Crystal record: MgLa2N2 (I4/mmm)

The starting structure is a calculated one, made by putting other elements into a structure from the Materials Project or the Crystallography Open Database and relaxing it with the learned potential PET-OMat.

r2SCAN: meta-GGA DFT (our DFT code), gave the structure
PBEsol: plane-wave DFT (our DFT code), relaxed for itself
HISS+SOC: hybrid DFT (our DFT code), at the r2SCAN geometry
PET-OMat-S: machine-learned potential, relaxed for itself

Computing times, on virtual CPUs of a shared AMD EPYC server
Method | k-points | One run
r2SCAN (our DFT code) | 11×11×11 | 52 s on 1 CPU
r2SCAN (VASP) | 11×11×11 | not given
PBEsol (our DFT code) | 11×11×11 | 31 s on 1 CPU
MS0 (VASP) | 11×11×11 | not given
r2SCAN+SOC (our DFT code) | 11×11×11 | 1.9 min on 1 CPU
HSE06 (our DFT code) | 10×10×10 | 59 s on 8 CPUs
HISS+SOC (our DFT code) | 10×10×10 | 3.5 min on 16 CPUs
PET-OMat-S | n/a | under 1 s on 1 CPU
One run is the wall time to compute the 5-atom cell from scratch, at fixed geometry with those k-points, plus any analysis of its bands, orbitals and charges, which differs between methods.

HISS+SOC tends to make a metal's bands too wide and its moments too large, so a GGA is often nearer to measurement. HISS is a doubly range-separated hybrid on PBE, with exact exchange only at middle range. The density of states is a broadened average over interpolated bands, and can be 20% or more from the value at the Fermi level itself.

data_MgLa2N2
_symmetry_space_group_name_H-M 'I4/mmm'
_symmetry_Int_Tables_number 139
_cell_length_a 3.765
_cell_length_b 3.765
_cell_length_c 13.765
_cell_angle_alpha 90
_cell_angle_beta 90
_cell_angle_gamma 90
loop_
_atom_site_label
_atom_site_fract_x
_atom_site_fract_y
_atom_site_fract_z
N1 0 0 0.1615
Mg1 0 0 0
La1 0 0 0.3406

Formation energy (eV/atom): r2SCAN gives −1.163, PBEsol gives −1.079, PET-OMat-S gives −1.058
Volume per atom (Å³): r2SCAN gives 19.51, PBEsol gives 18.89, PET-OMat-S gives 19.61
Bulk modulus (GPa): PBEsol gives 93, PET-OMat-S gives 82
Density of states at E_F (states/eV per atom): r2SCAN gives 0.34, PBEsol gives 0.38, HISS+SOC gives 0.26
Shear modulus (GPa): PBEsol gives 57, PET-OMat-S gives 49
Debye temperature from elasticity (K): PBEsol gives 388, PET-OMat-S gives 363
Highest phonon at Γ (cm⁻¹): PBEsol gives 403, PET-OMat-S gives 339

It has no band gap in r2SCAN. It has none in HSE06 or HISS+SOC either.

At 0 K, PBEsol finds no imaginary vibration at the zone centre.